Computed properties of MnFeCoGa (I-4m2)

MnFeCoGa was modelled from Mn2CoGa (F-43m) by making a 3 + 3 superlattice of Mn and Fe (001) planes.

Method
The geometry is from r2SCAN (VASP, 500 eV cutoff) under symmetry constraints. Values from the machine-learned potential PET-OMat-S follow a separate relaxation.

Computing times, on virtual CPUs of a shared Intel Xeon server
Method | k-points | One run
r2SCAN (VASP) | 8×8×8 | not given
PET-OMat-S | n/a | under 1 s on 1 CPU
PBEsol+DMFT (w2dynamics) | 8×8×8 | 17 min on 16 CPUs
One run is the wall time to compute the 12-atom cell from scratch, at fixed geometry with those k-points, plus any analysis of its bands, orbitals and charges, which differs between methods. DMFT's k-points and times are for primitive cells, which can have fewer atoms, and one run covers its bands and all the iterations of its loop.

r2SCAN tends to overstate a metal's moments. The formation energy's elemental references include antiferromagnetic fcc Mn. Optical values are for the mean permittivity over polarisations, from direct transitions, broadened by 0.1 eV or more, and lack excitons, local fields and phonons. They have a k-mesh of their own (12×12×12), which can leave them a few per cent off. Free electrons have Gaussian fillings of 0.2 eV here, and an assumed damping of 0.1 eV. In tests on known metals, the reflectance of orange or red light was typically 5 points off, but up to 30 in coloured ones such as copper and gold. In tests on known crystals, the index and extinction at 193 nm were typically 0.1 off, and at times 0.6. The density of states is a broadened average over interpolated bands, and can be 20% or more from the value at the Fermi level itself. The spins were started parallel, and another order may lie lower.

Structure
Tetragonal, I-4m2 (No. 119), with a = 4.207 Å, c = 16.840 Å
Fe 4e (0, 0, 0.3297), 2d (1/2, 0, 1/4)
Mn 2a (0, 0, 0), 4f (0, 1/2, 0.0879)
Co 4e (0, 0, 0.1704), 2b (0, 0, 1/2)
Ga 2c (0, 1/2, 1/4), 4f (1/2, 0, 0.0868)

Stability
At 0 K, PET-OMat-S finds no imaginary vibration in a supercell of 48 atoms.

Properties
Property | r2SCAN | PET-OMat-S
Formation energy (eV/atom) | −0.128 | −0.141
Spin moment per atom (μB) | 1.86 | n/a
Volume per atom (Å³) | 12.42 | 11.73
Reflectance at 589 nm (%) | 50.5 | n/a
Refractive index at 589 nm | 3.04 | n/a
Extinction coefficient at 193 nm | 1.82 | n/a
Bulk modulus (GPa) | n/a | 148
Density of states within 0.4 eV of E_F (states/eV per atom) | 0.58 | n/a

It has no band gap in r2SCAN, and the states at the Fermi level are mainly Fe d and Co d. Dynamical mean-field theory (PBEsol+DMFT in w2dynamics; U = 7.3 eV and J = 0.88 eV on Co d; U = 6.6 eV and J = 0.82 eV on Fe d; U = 6 eV and J = 0.76 eV on Mn d) describes the paramagnet at 600 K. Such results depend on U and J. The paramagnet is a bad metal, in which d electrons of Mn and Fe scatter too strongly to form quasiparticles, so it has no mass enhancement. It has unscreened d moments of up to 3.3 μB.

Experiment
A sample of this composition has been made, with a cell that fits F-43m (Alijani Zamani, 2011).